Relaxed structures: La6Au3CdCu11Sn9

A second Cd atom was put on Cu sites at different distances from the first, in Cd-doped La2AuCu4Sn3. All runs used one cell of 30 atoms, in which the atoms and the lattice relaxed.

La6Au3CdCu11Sn9 (C222), relaxed in r2SCAN:
{"group": "C222", "cell": {"a": 6.328, "b": 19.153, "c": 10.535}, "sites": [["Au", "2c", 0, 0.5, 0.5], ["Au", "4h", 0, 0.1728, 0.5], ["Cd", "2a", 0, 0, 0], ["Cu", "2b", 0, 0.5, 0], ["Cu", "4g", 0, 0.16, 0], ["Cu", "4g", 0, 0.3374, 0], ["Cu", "4k", 0.25, 0.25, 0.3588], ["Cu", "8l", 0.2494, 0.0863, 0.6163], ["La", "4k", 0.25, 0.25, 0.7621], ["La", "8l", 0.2459, 0.0854, 0.2574], ["Sn", "2d", 0, 0, 0.5], ["Sn", "4h", 0, 0.3266, 0.5], ["Sn", "4k", 0.25, 0.25, 0.1187], ["Sn", "8l", 0.2343, 0.4148, 0.8564]]}

La6Au3CdCu11Sn9 (C222), relaxed in PBEsol:
{"group": "C222", "cell": {"a": 6.245, "b": 18.909, "c": 10.484}, "sites": [["Au", "2c", 0, 0.5, 0.5], ["Au", "4h", 0, 0.1731, 0.5], ["Cd", "2a", 0, 0, 0], ["Cu", "2b", 0, 0.5, 0], ["Cu", "4g", 0, 0.1588, 0], ["Cu", "4g", 0, 0.3384, 0], ["Cu", "4k", 0.25, 0.25, 0.3558], ["Cu", "8l", 0.2494, 0.0864, 0.6175], ["La", "4k", 0.25, 0.25, 0.7617], ["La", "8l", 0.2451, 0.0855, 0.2584], ["Sn", "2d", 0, 0, 0.5], ["Sn", "4h", 0, 0.3263, 0.5], ["Sn", "4k", 0.25, 0.25, 0.1168], ["Sn", "8l", 0.2338, 0.4152, 0.8557]]}

La6Au3Cd2Cu10Sn9 (C2), close pair, relaxed in r2SCAN:
{"group": "C2", "cell": {"a": 6.32, "b": 19.06, "c": 10.772, "beta": 90.44}, "sites": [["Au", "2b", 0, 0.1674, 0.5], ["Au", "2b", 0, 0.5064, 0.5], ["Au", "2b", 0, 0.8277, 0.5], ["Cd", "2a", 0, 0.8346, 0], ["Cd", "2a", 0, 0.999, 0], ["Cu", "2a", 0, 0.1581, 0], ["Cu", "2a", 0, 0.341, 0], ["Cu", "2a", 0, 0.4928, 0], ["Cu", "2a", 0, 0.6745, 0], ["Cu", "4c", 0.2481, 0.2472, 0.3671], ["Cu", "4c", 0.2487, 0.0862, 0.6319], ["Cu", "4c", 0.2488, 0.4167, 0.6098], ["La", "4c", 0.2422, 0.0849, 0.2529], ["La", "4c", 0.243, 0.7485, 0.2522], ["La", "4c", 0.2447, 0.9164, 0.7316], ["Sn", "2b", 0, 0.0059, 0.5], ["Sn", "2b", 0, 0.3265, 0.5], ["Sn", "2b", 0, 0.6665, 0.5], ["Sn", "4c", 0.2235, 0.5858, 0.1335], ["Sn", "4c", 0.2241, 0.2472, 0.1326], ["Sn", "4c", 0.2286, 0.4168, 0.845]]}

La6Au3Cd2Cu10Sn9 (C2), close pair, relaxed in PBEsol:
{"group": "C2", "cell": {"a": 6.229, "b": 18.817, "c": 10.727, "beta": 90.6}, "sites": [["Au", "2b", 0, 0.1674, 0.5], ["Au", "2b", 0, 0.507, 0.5], ["Au", "2b", 0, 0.827, 0.5], ["Cd", "2a", 0, 0.8349, 0], ["Cd", "2a", 0, 0.9987, 0], ["Cu", "2a", 0, 0.1566, 0], ["Cu", "2a", 0, 0.343, 0], ["Cu", "2a", 0, 0.4907, 0], ["Cu", "2a", 0, 0.6762, 0], ["Cu", "4c", 0.2475, 0.2469, 0.3642], ["Cu", "4c", 0.2492, 0.0865, 0.635], ["Cu", "4c", 0.2496, 0.4167, 0.61], ["La", "4c", 0.2398, 0.0852, 0.2527], ["La", "4c", 0.2403, 0.7483, 0.2523], ["La", "4c", 0.2439, 0.9163, 0.731], ["Sn", "2b", 0, 0.0068, 0.5], ["Sn", "2b", 0, 0.3258, 0.5], ["Sn", "2b", 0, 0.6663, 0.5], ["Sn", "4c", 0.2193, 0.5854, 0.1319], ["Sn", "4c", 0.2198, 0.2477, 0.1312], ["Sn", "4c", 0.2295, 0.4168, 0.8434]]}

La6Au3Cd2Cu10Sn9 (C2), middle pair, relaxed in r2SCAN:
{"group": "C2", "cell": {"a": 6.311, "b": 19.087, "c": 10.79, "beta": 90.0}, "sites": [["Au", "2b", 0, 0.1666, 0.5], ["Au", "2b", 0, 0.5075, 0.5], ["Au", "2b", 0, 0.826, 0.5], ["Cd", "2a", 0, 0.3391, 0], ["Cd", "2a", 0, 0.9942, 0], ["Cu", "2a", 0, 0.1668, 0], ["Cu", "2a", 0, 0.4948, 0], ["Cu", "2a", 0, 0.6668, 0], ["Cu", "2a", 0, 0.8384, 0], ["Cu", "4c", 0.2483, 0.0868, 0.6338], ["Cu", "4c", 0.2485, 0.2465, 0.3666], ["Cu", "4c", 0.2499, 0.4167, 0.6047], ["La", "4c", 0.2463, 0.0854, 0.2498], ["La", "4c", 0.2463, 0.2479, 0.7499], ["La", "4c", 0.2499, 0.4167, 0.2704], ["Sn", "2b", 0, 0.008, 0.5], ["Sn", "2b", 0, 0.3253, 0.5], ["Sn", "2b", 0, 0.6665, 0.5], ["Sn", "4c", 0.2356, 0.5853, 0.1326], ["Sn", "4c", 0.2358, 0.7481, 0.8671], ["Sn", "4c", 0.2499, 0.9166, 0.1604]]}

La6Au3Cd2Cu10Sn9 (P2), far pair, relaxed in r2SCAN:
{"group": "P2", "cell": {"a": 6.303, "b": 10.845, "c": 9.988, "beta": 108.0}, "sites": [["Au", "1c", 0.5, 0.5001, 0], ["Au", "2e", 0.1796, 0.5093, 0.3345], ["Cd", "1a", 0, 0.9998, 0], ["Cd", "1b", 0, 0.361, 0.5], ["Cu", "1c", 0.5, 0.9983, 0], ["Cu", "1d", 0.5, 0.6447, 0.5], ["Cu", "2e", 0.1656, 0.6247, 0.8304], ["Cu", "2e", 0.1686, 0.9971, 0.3195], ["Cu", "2e", 0.3276, 0.3728, 0.1652], ["Cu", "2e", 0.3471, 0.9985, 0.6754], ["La", "1b", 0, 0.752, 0.5], ["La", "1d", 0.5, 0.2344, 0.5], ["La", "2e", 0.1629, 0.2555, 0.8352], ["La", "2e", 0.3273, 0.7486, 0.1671], ["Sn", "1a", 0, 0.5018, 0], ["Sn", "1b", 0, 0.1059, 0.5], ["Sn", "1d", 0.5, 0.8769, 0.5], ["Sn", "2e", 0.1791, 0.8588, 0.8267], ["Sn", "2e", 0.3503, 0.1412, 0.1692], ["Sn", "2e", 0.3537, 0.5061, 0.6685]]}

La6Au3Cd2Cu10Sn9 (P2), far pair, relaxed in PBEsol:
{"group": "P2", "cell": {"a": 6.213, "b": 10.799, "c": 9.866, "beta": 108.01}, "sites": [["Au", "1c", 0.5, 0.5005, 0], ["Au", "2e", 0.1765, 0.5085, 0.3375], ["Cd", "1a", 0, 0.0001, 0], ["Cd", "1b", 0, 0.3537, 0.5], ["Cu", "1c", 0.5, 0.9993, 0], ["Cu", "1d", 0.5, 0.6462, 0.5], ["Cu", "2e", 0.1655, 0.6266, 0.8306], ["Cu", "2e", 0.1705, 0.9969, 0.3162], ["Cu", "2e", 0.3287, 0.3742, 0.1677], ["Cu", "2e", 0.3528, 0.9983, 0.6785], ["La", "1b", 0, 0.7535, 0.5], ["La", "1d", 0.5, 0.2344, 0.5], ["La", "2e", 0.1623, 0.2563, 0.8355], ["La", "2e", 0.3267, 0.7465, 0.1674], ["Sn", "1a", 0, 0.502, 0], ["Sn", "1b", 0, 0.1006, 0.5], ["Sn", "1d", 0.5, 0.8772, 0.5], ["Sn", "2e", 0.1802, 0.859, 0.8274], ["Sn", "2e", 0.3481, 0.5062, 0.6656], ["Sn", "2e", 0.3499, 0.1439, 0.1678]]}
